Relaxed structures: Ga2S3

In Ga2S3, a fraction x of the Ga atoms was replaced by Al. Every composition used one cell of 10 atoms with 4 of these sites, and the atoms and the lattice relaxed.

Ga2S3 (I41md), relaxed in r2SCAN (VASP):
{"group": "I4_1md", "cell": {"a": 6.775, "c": 10.629}, "sites": [["Ga", "8b", 0, 0.233, 0.7497], ["S", "4a", 0, 0, 0.3782], ["S", "8b", 0, 0.2509, 0.9647]]}

Ga2S3 (I41md), relaxed in vdW-DF2 (VASP):
{"group": "I4_1md", "cell": {"a": 6.974, "c": 10.955}, "sites": [["Ga", "8b", 0, 0.2345, 0.7501], ["S", "4a", 0, 0, 0.3771], ["S", "8b", 0, 0.251, 0.9649]]}

AlGa3S6 (Cm), relaxed in r2SCAN (VASP):
{"group": "Cm", "cell": {"a": 12.563, "b": 6.778, "c": 6.748, "beta": 122.32}, "sites": [["Al", "2a", 0.0006, 0, 0.2287], ["Ga", "2a", 0.4995, 0.5, 0.766], ["Ga", "4b", 0.251, 0.2669, 0.2518], ["S", "2a", 0.1189, 0, 0.6156], ["S", "2a", 0.284, 0.5, 0.535], ["S", "2a", 0.2877, 0.5, 0.0393], ["S", "2a", 0.3725, 0, 0.3746], ["S", "4b", 0.0355, 0.2483, 0.0367]]}

AlGa3S6 (Cm), relaxed in PBEsol (GPAW):
{"group": "Cm", "cell": {"a": 12.518, "b": 6.765, "c": 6.725, "beta": 122.11}, "sites": [["Al", "2a", 0.0007, 0, 0.2295], ["Ga", "2a", 0.499, 0.5, 0.7653], ["Ga", "4b", 0.251, 0.2666, 0.2519], ["S", "2a", 0.1226, 0, 0.6176], ["S", "2a", 0.2816, 0.5, 0.5368], ["S", "2a", 0.2867, 0.5, 0.0344], ["S", "2a", 0.3767, 0, 0.3784], ["S", "4b", 0.0335, 0.2517, 0.0352]]}

AlGa3S6 (Cm), relaxed in vdW-DF2 (VASP):
{"group": "Cm", "cell": {"a": 12.868, "b": 6.972, "c": 6.916, "beta": 121.98}, "sites": [["Al", "2a", 0.4996, 0.5, 0.2272], ["Ga", "2a", 0.499, 0.5, 0.7625], ["Ga", "4b", 0.2509, 0.2651, 0.253], ["S", "2a", 0.1185, 0, 0.6098], ["S", "2a", 0.2831, 0.5, 0.5361], ["S", "2a", 0.2893, 0.5, 0.0417], ["S", "2a", 0.3746, 0, 0.3765], ["S", "4b", 0.0352, 0.2466, 0.0382]]}

AlGaS3 (Cc), relaxed in r2SCAN (VASP):
{"group": "Cc", "cell": {"a": 9.55, "b": 9.538, "c": 7.123, "beta": 131.92}, "sites": [["Al", "4a", 0.2594, 0.4886, 0.4978], ["Ga", "4a", 0.4912, 0.2577, 0.4996], ["S", "4a", 0.0059, 0.3778, 0.7604], ["S", "4a", 0.2152, 0.2501, 0.4317], ["S", "4a", 0.4602, 0.4996, 0.4243]]}

AlGaS3 (Cc), relaxed in PBEsol (GPAW):
{"group": "Cc", "cell": {"a": 9.521, "b": 9.505, "c": 7.086, "beta": 131.72}, "sites": [["Al", "4a", 0.2587, 0.4888, 0.4972], ["Ga", "4a", 0.4919, 0.2574, 0.5006], ["S", "4a", 0.0028, 0.3787, 0.7527], ["S", "4a", 0.2158, 0.2484, 0.4369], ["S", "4a", 0.4627, 0.4984, 0.9265]]}

AlGaS3 (Cc), relaxed in vdW-DF2 (VASP):
{"group": "Cc", "cell": {"a": 9.781, "b": 9.769, "c": 7.272, "beta": 131.58}, "sites": [["Al", "4a", 0.2596, 0.4879, 0.4992], ["Ga", "4a", 0.4924, 0.2554, 0.5], ["S", "4a", 0.0082, 0.3806, 0.7598], ["S", "4a", 0.2152, 0.2509, 0.4336], ["S", "4a", 0.4565, 0.4993, 0.4212]]}

Al3GaS6 (Cm), relaxed in r2SCAN (VASP):
{"group": "Cm", "cell": {"a": 12.544, "b": 6.733, "c": 6.75, "beta": 122.47}, "sites": [["Al", "2a", 0.4982, 0.5, 0.7702], ["Al", "4b", 0.2495, 0.2288, 0.7486], ["Ga", "2a", 0.4991, 0.5, 0.2329], ["S", "2a", 0.1335, 0.5, 0.6312], ["S", "2a", 0.212, 0, 0.9583], ["S", "2a", 0.2158, 0, 0.4664], ["S", "2a", 0.3795, 0.5, 0.3829], ["S", "4b", 0.4634, 0.2506, 0.9623]]}

Al3GaS6 (Cm), relaxed in PBEsol (GPAW):
{"group": "Cm", "cell": {"a": 12.474, "b": 6.7, "c": 6.724, "beta": 122.31}, "sites": [["Al", "2a", 0.4977, 0.5, 0.7691], ["Al", "4b", 0.2497, 0.2296, 0.7486], ["Ga", "2a", 0.4994, 0.5, 0.2341], ["S", "2a", 0.1299, 0.5, 0.6268], ["S", "2a", 0.2133, 0, 0.9627], ["S", "2a", 0.2186, 0, 0.4656], ["S", "2a", 0.3749, 0.5, 0.3802], ["S", "4b", 0.4653, 0.2466, 0.964]]}

Al3GaS6 (Cm), relaxed in vdW-DF2 (VASP):
{"group": "Cm", "cell": {"a": 12.801, "b": 6.861, "c": 6.905, "beta": 122.22}, "sites": [["Al", "2a", 0.4986, 0.5, 0.7707], ["Al", "4b", 0.2503, 0.23, 0.7481], ["Ga", "2a", 0.4988, 0.5, 0.2363], ["S", "2a", 0.1348, 0.5, 0.6322], ["S", "2a", 0.2107, 0, 0.9532], ["S", "2a", 0.2169, 0, 0.4686], ["S", "2a", 0.378, 0.5, 0.387], ["S", "4b", 0.4627, 0.2508, 0.9597]]}

Al2S3 (I41md), relaxed in r2SCAN (VASP):
{"group": "I4_1md", "cell": {"a": 6.732, "c": 10.566}, "sites": [["Al", "8b", 0, 0.2288, 0.7488], ["S", "4a", 0, 0, 0.3827], ["S", "8b", 0, 0.2517, 0.9633]]}

Al2S3 (I41md), relaxed in PBEsol (GPAW):
{"group": "I4_1md", "cell": {"a": 6.697, "c": 10.512}, "sites": [["Al", "8b", 0, 0.2298, 0.7489], ["S", "4a", 0, 0, 0.3785], ["S", "8b", 0, 0.248, 0.9653]]}

Al2S3 (I41md), relaxed in vdW-DF2 (VASP):
{"group": "I4_1md", "cell": {"a": 6.853, "c": 10.786}, "sites": [["Al", "8b", 0, 0.2303, 0.7493], ["S", "4a", 0, 0, 0.3829], ["S", "8b", 0, 0.2534, 0.9627]]}
